Computed properties of Sr3CaO8 (P2)

This crystal was derived from SrO2 (C2/c) by replacing 25% of the Sr by Ca in an ordered pattern.

How was it computed?
We optimised the atoms and lattice with plane-wave HSE06 in our DFT code, keeping the symmetry. We then ran MS2 (VASP) on the result. For comparison we relaxed it with r2SCAN (our DFT code) and the machine-learned potential SevenNet-0.

Computing times, on virtual CPUs of a shared AMD EPYC server
Method | k-points | One run
HSE06 (our DFT code) | 7×4×4 | 1.9 min on 2 CPUs
r2SCAN (our DFT code) | 7×4×4 | 80 s on 1 CPU
MS2 (VASP) | 7×4×4 | not given
mTASK (VASP) | 7×4×4 | not given
SevenNet-0 | n/a | under 1 s on 1 CPU
One run is the wall time to compute the 12-atom cell from scratch, at fixed geometry with those k-points, plus any analysis of its bands, orbitals and charges, which differs between methods.

What does the calculation predict?
Property | Method and value
Band gap (eV) | HSE06 gives 5.11, r2SCAN gives 3.53, MS2 gives 3.70
Formation energy (eV/atom) | HSE06 gives −1.934, r2SCAN gives −2.100, SevenNet-0 gives −1.929
Volume per atom (Å³) | HSE06 gives 14.51, r2SCAN gives 14.33, SevenNet-0 gives 14.78
Bulk modulus (GPa) | SevenNet-0 gives 81
Harmonic-mean electron mass (m_e) | MS2 gives 0.998
Shear modulus (GPa) | SevenNet-0 gives 32

In HSE06 the gap is nearly direct in this ordered cell. mTASK in the program VASP disagrees on the harmonic-mean electron mass, giving 1.308 m_e.

What is known of its stability?
At 0 K, HSE06 finds no imaginary vibration at the zone centre. Its HSE06 energy of mixing from SrO2 and CaO2 in the C2/c structure is +11 meV/atom.

Where are the atoms?
The crystal is monoclinic, P2 (No. 3), with a = 7.054 Å, b = 3.810 Å, c = 7.318 Å, β = 117.7°. Its sites are O 2e (0.743, 0.146, 0.157), 2e (0.265, 0.658, 0.164), 2e (0.238, 0.839, 0.328), 2e (0.263, 0.356, 0.677); Ca 1c (1/2, 0.640, 0); Sr 1a (0, 0.157, 0), 1d (1/2, 0.345, 1/2), 1b (0, 0.859, 1/2). Sr has 8 O at 2.51 to 2.56 Å; Ca has 8 O at 2.42 to 2.48 Å.